Computed properties of Ta2Te8ICl (P1)

This crystal was built from TaTe4I (P-1) by replacing 50% of the I by Cl in an ordered pattern.

How was it computed?
VASP relaxed the cell in rev-vdW-DF2, with PBE PAW potentials (Cl, Te, I, Ta_pv), a 450 eV cutoff, Gaussian smearing of 0.02 eV. That geometry also served for the hybrid HSE06+D3(BJ) (VASP).

Computing times, on virtual CPUs of a shared Intel Xeon server
Method | k-points | One run
rev-vdW-DF2 (VASP) | 4×4×3 | not given
rMGGAC (VASP) | 4×4×3 | not given
r2SCAN+D3(BJ) (GPAW) | 4×4×3 | 12 min on 8 CPUs
r2SCANh (VASP) | 2×2×2 | not given
HSE06+D3(BJ) (VASP) | 2×2×2 | not given
One run is the wall time to compute the 12-atom cell from scratch, at fixed geometry with those k-points, plus any analysis of its bands, orbitals and charges, which differs between methods.

The relaxed crystal lies within 0.1 Å of the higher symmetry C2. In a test of crystals so near a higher symmetry, about one in twenty had stopped over 1 meV per atom short of its minimum. Spin-orbit coupling is left out of the properties listed below, though the crystal holds I and Te. The formation energy's elemental references include the I2 molecule.

Where are the atoms?
The crystal is triclinic (P1). Its primitive cell in extended XYZ format, in Å:
12
Lattice="6.6963 -0.0432 0.0818 -1.5822 7.8476 0.2735 -1.7235 -3.6774 6.8803" pbc="T T T"
Te -2.458 4.366 5.388
Te 5.86 -0.192 1.934
Te -0.867 0.116 4.688
Te 4.26 3.961 2.622
Te 0.934 5.887 1.438
Te 2.451 -1.849 5.804
Te 0.865 3.714 4.337
Te 2.513 0.361 2.816
Cl 0.873 3.109 0.622
I 2.522 1.195 6.51
Ta -0.77 5.991 3.738
Ta 2.578 5.95 3.79

What does the calculation predict?
Band gap (eV): rev-vdW-DF2 gives 0.31, HSE06+D3(BJ) gives 0.69
Formation energy (eV/atom): rev-vdW-DF2 gives −0.363
Volume per atom (Å³): rev-vdW-DF2 gives 30.79

In rev-vdW-DF2 the gap is indirect; the valence edge is mainly Te p and Ta d; the conduction edge is mainly Te p and Ta d. The machine-learned potential PET-OMAD-S+D3(BJ) disagrees on the volume per atom, giving 26.91 Å³.

What is known of its stability?
At 0 K, the machine-learned potential PET-OMAD-S+D3(BJ) finds no imaginary vibration in a supercell of 24 atoms. Its rev-vdW-DF2 energy of mixing from TaTe4I and TaTe4Cl in the P-1 structure is +5 meV/atom.